Orthorhombic Ag2SiSe3 from first principles

This crystal was derived from Cu2SiSe3 (Imm2) by replacing Cu by Ag.

We optimised the atoms and lattice with plane-wave r2SCAN in our DFT code, keeping the symmetry. We then ran the hybrid HSE12+SOC (our DFT code) on the result. For comparison we relaxed it with the hybrid HSE06 (our DFT code) and PBEsol (our DFT code).

Computing times, on virtual CPUs of a shared AMD EPYC server
Method | k-points | One run
r2SCAN (our DFT code) | 10×10×10 | 3.4 min on 1 CPU
PBEsol (our DFT code) | 10×10×10 | 2.2 min on 1 CPU
r2SCAN-L (VASP) | 10×10×10 | not given
HSE12+SOC (our DFT code) | 6×6×6 | 3.5 min on 16 CPUs
HSE06 (our DFT code) | 10×10×10 | 1.9 min on 16 CPUs
One run is the wall time to compute the 6-atom cell from scratch, at fixed geometry with those k-points, plus any analysis of its bands, orbitals and charges, which differs between methods.

HSE12 is a refit of the screened hybrid HSE06, with more exact exchange. The density of states is a broadened average over interpolated bands, and can be 20% or more from the value at the Fermi level itself.

Property | Method and value
Band gap (eV) | r2SCAN gives 0.09, HSE06 gives 0.57, PBEsol gives 0.00, HSE12+SOC gives 0.87
Formation energy (eV/atom) | r2SCAN gives −0.290, HSE06 gives −0.330, PBEsol gives −0.196
Volume per atom (Å³) | r2SCAN gives 24.66, HSE06 gives 24.92, PBEsol gives 23.97
Bulk modulus (GPa) | PBEsol gives 55
Density of states at E_F (states/eV per atom) | PBEsol gives 0.10
Shear modulus (GPa) | PBEsol gives 13
Debye temperature from elasticity (K) | PBEsol gives 180
Highest phonon at Γ (cm⁻¹) | r2SCAN gives 457, PBEsol gives 437

At 0 K, r2SCAN finds no imaginary vibration at the zone centre.

Orthorhombic, Imm2 (No. 44), with a = 3.882 Å, b = 12.077 Å, c = 6.312 Å
Si 2a (0, 0, 0.042)
Ag 4d (0, 0.3477, 0.007)
Se 2b (0, 1/2, 0.309), 4d (0, 0.1580, 0.223)